Crystal record: HfMoTi2O8 (Cmm2)

HfMoTi2O8 was built from HfWTi2O8 (Cmm2; itself made from TiO2 by substitution) by replacing W by Mo.

How was it computed?
Structure relaxed by PBEsol in the program VASP. Also run on that structure: MS2 (VASP). Relaxed separately: the machine-learned potential PET-OMat-S and PBE (our DFT code).

Computing times, on virtual CPUs of a shared Intel Xeon (Granite Rapids) server
Method | k-points | One run
PBEsol (VASP) | 7×7×5 | not given
PBE (our DFT code) | 7×7×5 | 63 s on 2 CPUs
MS2 (VASP) | 7×7×5 | not given
HSE06 (our DFT code) | 4×4×3 | 2.5 min on 4 CPUs
PET-OMat-S | n/a | under 1 s on 1 CPU
One run is the wall time to compute the 12-atom cell from scratch, at fixed geometry with those k-points, plus any analysis of its bands, orbitals and charges, which differs between methods.

The density of states is a broadened average over interpolated bands, and can be 20% or more from the value at the Fermi level itself. PBEsol often misses the gap of magnetic compounds like this one. The spins were started parallel, and another order may lie lower.

Where are the atoms?
The crystal is orthorhombic (Cmm2). Its primitive cell in extended XYZ format, in Å:
12
Lattice="-3.3291 3.2889 0 3.3291 3.2889 0 0 0 -6.0668" pbc="T T T"
O 0 4.6 -4.624
O 1.992 3.289 -0.01
O -1.992 3.289 -0.01
O 0 1.977 -4.624
O 0 4.602 -1.449
O 2.076 3.289 -3.019
O -2.076 3.289 -3.019
O 0 1.975 -1.449
Ti 0 3.289 -0.026
Ti 0 0 -1.452
Hf 0 3.289 -3.019
Mo 0 0 -4.601

What does the calculation predict?
Formation energy (eV/atom): PBEsol gives −2.916, PBE gives −2.774
Spin moment per atom (μB): PBEsol gives 0.17, MS2 gives 0.17, PBE gives 0.17
Volume per atom (Å³): PBEsol gives 11.07, PET-OMat-S gives 11.53, PBE gives 11.43
Density of states within 0.4 eV of E_F (states/eV per atom): PBEsol gives 0.32, MS2 gives 0.19, PBE gives 0.30

It has no band gap in PBEsol, and the states at the Fermi level are mainly Mo d and Ti d.

What is known of its stability?
At 0 K, PET-OMat-S finds it unstable, with imaginary vibration at the zone centre (down to 286i cm⁻¹).